Relaxed structures: HgIn2Te4

In HgIn2Te4, every Hg atom was replaced by Zn or Cd. Each began in the structure of HgIn2Te4, and the atoms and the lattice relaxed within its symmetry.

HgIn2Te4 (I-4), relaxed in LDA (GPAW):
{"group": "I-4", "cell": {"a": 6.137, "c": 12.225}, "sites": [["Hg", "2a", 0, 0, 0], ["In", "2b", 0, 0, 0.5], ["In", "2d", 0, 0.5, 0.75], ["Te", "8g", 0.2166, 0.2801, 0.3594]]}

ZnIn2Te4 (I-4), relaxed in LDA (GPAW):
{"group": "I-4", "cell": {"a": 6.011, "c": 12.113}, "sites": [["In", "2b", 0, 0, 0.5], ["In", "2d", 0, 0.5, 0.75], ["Te", "8g", 0.2061, 0.7302, 0.1342], ["Zn", "2a", 0, 0, 0]]}

CdIn2Te4 (I-4), relaxed in LDA (GPAW):
{"group": "I-4", "cell": {"a": 6.13, "c": 12.242}, "sites": [["Cd", "2a", 0, 0, 0], ["In", "2b", 0, 0, 0.5], ["In", "2d", 0, 0.5, 0.75], ["Te", "8g", 0.2185, 0.2803, 0.3604]]}
